Computed properties of TiCrN (P3m1)

TiCrN was built from TiWN (P3m1; itself made from Nb2N by substitution) by replacing W by Cr.

PBEsol: plane-wave DFT (VASP), gave the structure
PET-OMat-S: machine-learned potential, relaxed for itself

Computing times, on virtual CPUs of a shared server
Method | k-points | One run
PBEsol (VASP) | 14×14×8 | not given
r2SCAN (Quantum ESPRESSO) | 14×14×8 | 4.4 min on 2 CPUs
PET-OMat-S | n/a | under 1 s on 1 CPU
One run is the wall time to compute the 3-atom cell from scratch, at fixed geometry with those k-points, plus any analysis of its bands, orbitals and charges, which differs between methods.

The properties listed below are for a state with no moment on Cr. The plasma energy is the unscreened one, from the bands' slopes on the Fermi surface, which was sampled on a fine grid of its own, and not on the k-mesh. It is not the plasmon's energy, which is shifted by transitions between bands. Among metals that have been measured, Drude fits to optical data mostly come within 10% of such values for simple and noble metals. They are up to about 40% lower for transition metals and their compounds, and lower still for strongly correlated ones. The mean over directions is a root mean square. The product ρλ of resistivity and mean free path follows from the Fermi surface alone, which was sampled on a fine grid of its own, and not on the k-mesh. It assumes one mean free path λ for all electrons, and gives neither ρ nor λ by itself. The smaller it is, the less resistivity a thin film's or wire's surfaces add. As a guide to real films it is rough: among metals that have been measured, fits to resistivity against thickness match it for some, and are larger for most, at times tenfold. The mean over directions is a harmonic one.

Property | PBEsol | PET-OMat-S
Formation energy (eV/atom) | −1.007 | −0.873
Volume per atom (Å³) | 10.60 | 10.94
Drude plasma energy (mean over directions), in eV | 3.92 | n/a
Resistivity times mean free path, ρλ (mean over directions), in 10⁻¹⁶ Ω m² | 12.6 | n/a

It has no band gap in PBEsol, and the states at the Fermi level are mainly Cr d and Ti d.

At 0 K, PBEsol finds no imaginary vibration at the zone centre.

The crystal is trigonal, P3m1 (No. 156), with a = 2.887 Å, c = 4.403 Å. Its sites are N 1a (0, 0, 0.487); Ti 1b (1/3, 2/3, 0.753); Cr 1c (2/3, 1/3, 0.260).